Relaxed structures: Bi2O2Se

In Bi2O2Se, one Bi atom in 10 was replaced by Be or Y. All runs used one cell of 25 atoms, in which the atoms and the lattice relaxed.

Be substituting for Bi in Bi2O2Se (I4/mmm), 1 in 10, spin-polarized, relaxed in r2SCAN:
{"group": "I4", "cell": {"a": 8.563, "c": 12.462}, "sites": [["Be", "2a", 0, 0, 0.1327], ["Bi", "2a", 0, 0, 0.7514], ["Bi", "8c", 0.1, 0.3014, 0.2481], ["Bi", "8c", 0.117, 0.3031, 0.5444], ["O", "4b", 0, 0.5, 0.1464], ["O", "8c", 0.0903, 0.8174, 0.1482], ["O", "8c", 0.1034, 0.7985, 0.6453], ["Se", "2a", 0, 0, 0.4027], ["Se", "8c", 0.1027, 0.2988, 0.894]]}

Be substituting for Bi in Bi2O2Se (I4/mmm), 1 in 10, spin-polarized, relaxed in PBEsol:
{"group": "I4", "cell": {"a": 8.521, "c": 12.306}, "sites": [["Be", "2a", 0, 0, 0.1329], ["Bi", "2a", 0, 0, 0.7538], ["Bi", "8c", 0.0999, 0.3009, 0.2505], ["Bi", "8c", 0.1145, 0.3033, 0.5433], ["O", "4b", 0, 0.5, 0.146], ["O", "8c", 0.0901, 0.8172, 0.1477], ["O", "8c", 0.1016, 0.7986, 0.6452], ["Se", "2a", 0, 0, 0.4002], ["Se", "8c", 0.1024, 0.301, 0.8936]]}

Y substituting for Bi in Bi2O2Se (I4/mmm), 1 in 10, relaxed in r2SCAN:
{"group": "I4", "cell": {"a": 8.689, "c": 12.258}, "sites": [["Bi", "2a", 0, 0, 0.0479], ["Bi", "8c", 0.1015, 0.7018, 0.5507], ["Bi", "8c", 0.102, 0.6991, 0.2541], ["O", "4b", 0, 0.5, 0.1492], ["O", "8c", 0.0996, 0.1995, 0.6513], ["O", "8c", 0.1021, 0.2004, 0.1504], ["Se", "2a", 0, 0, 0.4007], ["Se", "8c", 0.097, 0.7101, 0.8941], ["Y", "2a", 0, 0, 0.7508]]}

Y substituting for Bi in Bi2O2Se (I4/mmm), 1 in 10, relaxed in PBEsol:
{"group": "I4", "cell": {"a": 8.642, "c": 12.119}, "sites": [["Bi", "2a", 0, 0, 0.0456], ["Bi", "8c", 0.1013, 0.7015, 0.5481], ["Bi", "8c", 0.1013, 0.6992, 0.2553], ["O", "4b", 0, 0.5, 0.1493], ["O", "8c", 0.0993, 0.1989, 0.6515], ["O", "8c", 0.1017, 0.2005, 0.1506], ["Se", "2a", 0, 0, 0.4009], ["Se", "8c", 0.0975, 0.7091, 0.8958], ["Y", "2a", 0, 0, 0.7496]]}
